In2GaSe3 (C2/m)

The starting structure is that of InSe (C2/m), with 1/3 of the In replaced by Ga in one ordered arrangement.

PBE+D3(BJ): plane-wave DFT (Quantum ESPRESSO), gave the structure
HSE06@PBE: hybrid DFT (GPAW), at the PBE+D3(BJ) geometry
PET-OMat-S+D3(BJ): machine-learned potential, relaxed for itself

Computing times, on virtual CPUs of a shared server
Method | k-points | One run
PBE+D3(BJ) (Quantum ESPRESSO) | 6×6×2 | 8.1 min on 8 CPUs
r2SCAN (VASP) | 6×6×2 | not given
HSE06@PBE (GPAW) | 4×4×1 | not given
PET-OMat-S+D3(BJ) | n/a | under 1 s on 1 CPU
One run is the wall time to compute the 12-atom cell from scratch, at fixed geometry with those k-points, plus any analysis of its bands, orbitals and charges, which differs between methods.

The HSE06@PBE k-mesh misses a band edge, which was reached by a step of 0.48 eV along the PBE+D3(BJ) bands.

data_In2GaSe3
_symmetry_space_group_name_H-M 'C2/m'
_symmetry_Int_Tables_number 12
_cell_length_a 11.418
_cell_length_b 4.014
_cell_length_c 13.885
_cell_angle_alpha 90
_cell_angle_beta 110.44
_cell_angle_gamma 90
loop_
_atom_site_label
_atom_site_fract_x
_atom_site_fract_y
_atom_site_fract_z
Ga1 0.1255 0 0.3213
Se1 0.3419 0 0.451
Se2 0.656 0 0.2208
Se3 0.3418 0 0.1252
In1 0.0977 0 0.6544
In2 0.8887 0 0.0165

Band gap (eV): PBE+D3(BJ) gives 0.79, HSE06@PBE gives 1.39
Formation energy (eV/atom): PBE+D3(BJ) gives −0.471, PET-OMat-S+D3(BJ) gives −0.476
Volume per atom (Å³): PBE+D3(BJ) gives 24.84, PET-OMat-S+D3(BJ) gives 25.48
Bulk modulus (GPa): PET-OMat-S+D3(BJ) gives 26

In PBE+D3(BJ) the gap is indirect; the valence edge is mainly Se p; the conduction edge is mainly In s and Se p.

At 0 K, local-orbital LDA in the program CP2K finds no imaginary vibration at the zone centre.